Tetragonal Al4AsTe3 from first principles

This crystal was modelled from Sc4AsS3 (I4/mmm) by replacing Sc by Al, then replacing S by Te.

Method
Structure relaxed by r2SCAN in our DFT code. Relaxed separately: the hybrid HSE06 (our DFT code), PBEsol (our DFT code) and the machine-learned potential SevenNet-0.

Computing times, on virtual CPUs of a shared AMD EPYC server
Method | k-points | One run
r2SCAN (our DFT code) | 10×10×10 | 1.7 min on 1 CPU
r2SCAN (VASP) | 10×10×10 | not given
PBEsol (our DFT code) | 10×10×10 | 54 s on 1 CPU
r2SCAN (our DFT code, second run) | 10×10×10 | 57 s on 1 CPU
HSE06 (our DFT code) | 8×8×8 | 37 s on 12 CPUs
HISS (our DFT code) | 8×8×8 | 59 s on 12 CPUs
SevenNet-0 | n/a | under 1 s on 1 CPU
One run is the wall time to compute the 8-atom cell from scratch, at fixed geometry with those k-points, plus any analysis of its bands, orbitals and charges, which differs between methods.

HSE06 tends to make a metal's bands too wide and its moments too large, so a GGA is often nearer to measurement. The density of states is a broadened average over interpolated bands, and can be 20% or more from the value at the Fermi level itself.

Structure
{"space_group": "I4/mmm (No. 139)", "abc_angstrom": [5.679, 5.679, 11.514], "angles": [90, 90, 90], "sites": [["Te", "2b", 0, 0, 0.5], ["Te", "4d", 0, 0.5, 0.25], ["Al", "4c", 0, 0.5, 0], ["Al", "4e", 0, 0, 0.2252], ["As", "2a", 0, 0, 0]]}

Properties
Property | r2SCAN | HSE06 | PBEsol | SevenNet-0
Formation energy (eV/atom) | −0.214 | −0.249 | −0.214 | −0.143
Volume per atom (Å³) | 23.21 | 22.87 | 22.64 | 23.92
Bulk modulus (GPa) | n/a | 67 | 66 | 31
Density of states at E_F (states/eV per atom) | 0.30 | 0.29 | 0.31 | n/a
Shear modulus (GPa) | n/a | n/a | 32 | 21
Debye temperature from elasticity (K) | n/a | n/a | 292 | 238
Highest phonon at Γ (cm⁻¹) | 221 | 226 | 234 | 199

It has no band gap in r2SCAN. It has none in HSE06 or HISS either.

Stability
At 0 K, r2SCAN finds it unstable, with imaginary vibration at the zone centre (down to 85i cm⁻¹).